Computed properties of Sn5S2Te3 (Cm)

This crystal was built from Ge5S2Te3 (Cm; itself made from GeTe by substitution) by replacing Ge by Sn.

r2SCAN: meta-GGA DFT (our DFT code), gave the structure
PBEsol: plane-wave DFT (our DFT code), relaxed for itself
PBEsol+SOC: plane-wave DFT (VASP), at the r2SCAN geometry

Computing times, on virtual CPUs of a shared AMD EPYC server
Method | k-points | One run
r2SCAN (our DFT code) | 7×7×2 | 98 s on 1 CPU
PBEsol (our DFT code) | 7×7×2 | 69 s on 1 CPU
PBEsol+SOC (VASP) | 7×7×2 | not given
TPSS (VASP) | 7×7×2 | not given
HSE06 (our DFT code) | 4×4×1 | 2 min on 1 CPU
One run is the wall time to compute the 10-atom cell from scratch, at fixed geometry with those k-points, plus any analysis of its bands, orbitals and charges, which differs between methods. Semilocal runs correct the energies, forces and stresses of HSE06 (our DFT code) for a coarse k-mesh, and a single run's time leaves them out.

The formation energy's elemental references include the S8 molecule.

The crystal is monoclinic (Cm). Its primitive cell in POSCAR format:
Sn5S2Te3
1.0
3.9427 -2.1714 -0.0363
3.9427 2.1714 -0.0363
-1.9759 0 17.5342
S Sn Te
2 5 3
Direct
0.6547 0.6547 0.0984
0.453 0.453 0.4913
0.0112 0.0112 0.0158
0.4086 0.4086 0.1916
0.8108 0.8108 0.4084
0.2051 0.2051 0.5839
0.6012 0.6012 0.8002
0.0701 0.0701 0.2965
0.8668 0.8668 0.6889
0.2716 0.2716 0.9041

Band gap (eV): r2SCAN gives 0.33, PBEsol+SOC gives 0.11
Formation energy (eV/atom): r2SCAN gives −0.312, PBEsol gives −0.348
Volume per atom (Å³): r2SCAN gives 29.99, PBEsol gives 27.84
Bulk modulus (GPa): PBEsol gives 46
Harmonic-mean hole mass (m_e): r2SCAN gives 0.10
Shear modulus (GPa): PBEsol gives 28

In r2SCAN the gap is direct; the valence edge is mainly Te p and Sn s; the conduction edge is mainly Sn p. mBEEF in the program VASP has no result, as its relaxation didn't settle in 14 steps. The hybrid B3LYP in our DFT code has no result, as its relaxation didn't settle in 14 steps.

The polar vibrations of monochalcogenides of Ge, Sn or Pb are sensitive to the pseudopotential, the basis and, with a narrow gap or none, the k-mesh. Under one functional, two programs can differ on them by tens of cm⁻¹, and even on whether the cell is stable, so a difference between methods needn't come from the functional. At 0 K, r2SCAN finds no imaginary vibration at the zone centre.